Crystal record: V2Te (I4/mmm)

V2Te was derived from Ti2Te (I4/mmm) by replacing Ti by V.

The geometry is from r2SCAN (our DFT code, 500 eV cutoff) under symmetry constraints. Values from the hybrid HSE06 (our DFT code) follow a separate relaxation.

Computing times, on virtual CPUs of a shared AMD EPYC server
Method | k-points | One run
r2SCAN (our DFT code) | 11×11×11 | 28 s on 1 CPU
TM (VASP) | 11×11×11 | not given
MS2 (GPAW) | 11×11×11 | not given
HSE06 (our DFT code) | 9×9×9 | 49 s on 2 CPUs
RPA@r2SCAN (VASP) | n/a | not given
PBEsol+DMFT (w2dynamics) | 18×18×18 | not given
One run is the wall time to compute the 3-atom cell from scratch, at fixed geometry with those k-points, plus any analysis of its bands, orbitals and charges, which differs between methods. The RPA's time for a cell covers about twenty starts of its program, on the primitive cell and several k-meshes, which count as one run. DMFT's k-points and times are for primitive cells, which can have fewer atoms, and one run covers its bands and all the iterations of its loop.

The plasma energy is the unscreened one, from the bands' slopes on the Fermi surface, which was sampled on a fine grid of its own, and not on the k-mesh. It is not the plasmon's energy, which is shifted by transitions between bands. Among metals that have been measured, Drude fits to optical data mostly come within 10% of such values for simple and noble metals. They are up to about 40% lower for transition metals and their compounds, and lower still for strongly correlated ones. The mean over directions is a root mean square. The product ρλ of resistivity and mean free path follows from the Fermi surface alone, which was sampled on a fine grid of its own, and not on the k-mesh. It assumes one mean free path λ for all electrons, and gives neither ρ nor λ by itself. The smaller it is, the less resistivity a thin film's or wire's surfaces add. As a guide to real films it is rough: among metals that have been measured, fits to resistivity against thickness match it for some, and are larger for most, at times tenfold. The mean over directions is a harmonic one. HSE06 tends to make a metal's bands too wide and its moments too large, so a GGA is often nearer to measurement.

The crystal is tetragonal (I4/mmm). Its primitive cell in JSON:
{"lattice_angstrom": [[-3.3706, 0.0, 0.0], [0.0, 3.3706, 0.0], [1.6853, -1.6853, -4.2065]], "species": ["V", "V", "Te"], "fractional": [[0.6768, 0.6768, 0.3536], [0.3232, 0.3232, 0.6464], [0.0, 0.0, 0.0]]}

Method | Formation energy (eV/atom) | Volume per atom (Å³) | Drude plasma energy (mean over directions), in eV | Resistivity times mean free path, ρλ (mean over directions), in 10⁻¹⁶ Ω m²
r2SCAN | 0.086 | 15.93 | 4.75 | 9.2
HSE06 | 0.041 | 15.47 | n/a | n/a

It has no band gap in r2SCAN, and the states at the Fermi level are mainly V d. It has none in HSE06 either. Dynamical mean-field theory (PBEsol+DMFT in w2dynamics; U = 4.9 eV and J = 0.64 eV on V d; a static U of 2 eV on Te p) describes the paramagnet at 600 K. Such results depend on U and J, and some true Mott insulators stay metals. The paramagnet is a Fermi liquid. It has a mass enhancement of 1.5 and no large unscreened d moment.

At 0 K, PBEsol in our DFT code finds it unstable, with imaginary vibration at the zone centre (down to 105i cm⁻¹). In r2SCAN it is unstable against its elements. The RPA's numerical error is about 5 meV per atom in a crystal with a clear gap and 15 in one without, or at times three times that, so it doesn't resolve smaller differences. In RPA@r2SCAN (VASP), at the r2SCAN geometry, this crystal's formation energy from the elements is 0.013 eV/atom.